Relaxed structures: Mn3Co3Pt2

Biaxial strain was applied to Mn3Co3Pt2 in the (001) plane. Positive strain is tensile. The atoms and the rest of the lattice relaxed, so that the only stress is the imposed one.

Mn3Co3Pt2 (P4mm), -2% biaxial strain in the (001) plane, spin-polarized, not the ground state, relaxed in PBE (Quantum ESPRESSO):
{"group": "P4mm", "cell": {"a": 3.71, "c": 7.625}, "sites": [["Co", "1b", 0.5, 0.5, 0.4767], ["Co", "2c", 0, 0.5, 0.2607], ["Mn", "1b", 0.5, 0.5, 0.0199], ["Mn", "2c", 0, 0.5, 0.7424], ["Pt", "1a", 0, 0, 0.0035], ["Pt", "1a", 0, 0, 0.4938]]}

Mn3Co3Pt2 (P4mm), -1% biaxial strain in the (001) plane, spin-polarized, not the ground state, relaxed in PBE (Quantum ESPRESSO):
{"group": "P4mm", "cell": {"a": 3.748, "c": 7.54}, "sites": [["Co", "1b", 0.5, 0.5, 0.4765], ["Co", "2c", 0, 0.5, 0.2608], ["Mn", "1b", 0.5, 0.5, 0.0211], ["Mn", "2c", 0, 0.5, 0.7421], ["Pt", "1a", 0, 0, 0.0034], ["Pt", "1a", 0, 0, 0.4931]]}

Mn3Co3Pt2 (P4mm), +1% biaxial strain in the (001) plane, spin-polarized, not the ground state, relaxed in PBE (Quantum ESPRESSO):
{"group": "P4mm", "cell": {"a": 3.823, "c": 7.356}, "sites": [["Co", "1b", 0.5, 0.5, 0.4763], ["Co", "2c", 0, 0.5, 0.2604], ["Mn", "1b", 0.5, 0.5, 0.0238], ["Mn", "2c", 0, 0.5, 0.742], ["Pt", "1a", 0, 0, 0.0034], ["Pt", "1a", 0, 0, 0.4916]]}

Mn3Co3Pt2 (P4mm), +2% biaxial strain in the (001) plane, spin-polarized, not the ground state, relaxed in PBE (Quantum ESPRESSO):
{"group": "P4mm", "cell": {"a": 3.861, "c": 7.25}, "sites": [["Co", "1b", 0.5, 0.5, 0.4761], ["Co", "2c", 0, 0.5, 0.26], ["Mn", "1b", 0.5, 0.5, 0.0251], ["Mn", "2c", 0, 0.5, 0.7421], ["Pt", "1a", 0, 0, 0.0034], ["Pt", "1a", 0, 0, 0.491]]}

Mn3Co3Pt2 (P4mm), +2% biaxial strain in the (001) plane, other dimensions held, spin-polarized, not the ground state, relaxed in PBE (Quantum ESPRESSO):
{"group": "P4mm", "cell": {"a": 3.861, "c": 7.45}, "sites": [["Co", "1b", 0.5, 0.5, 0.4748], ["Co", "2c", 0, 0.5, 0.2618], ["Mn", "1b", 0.5, 0.5, 0.0254], ["Mn", "2c", 0, 0.5, 0.741], ["Pt", "1a", 0, 0, 0.0033], ["Pt", "1a", 0, 0, 0.4908]]}
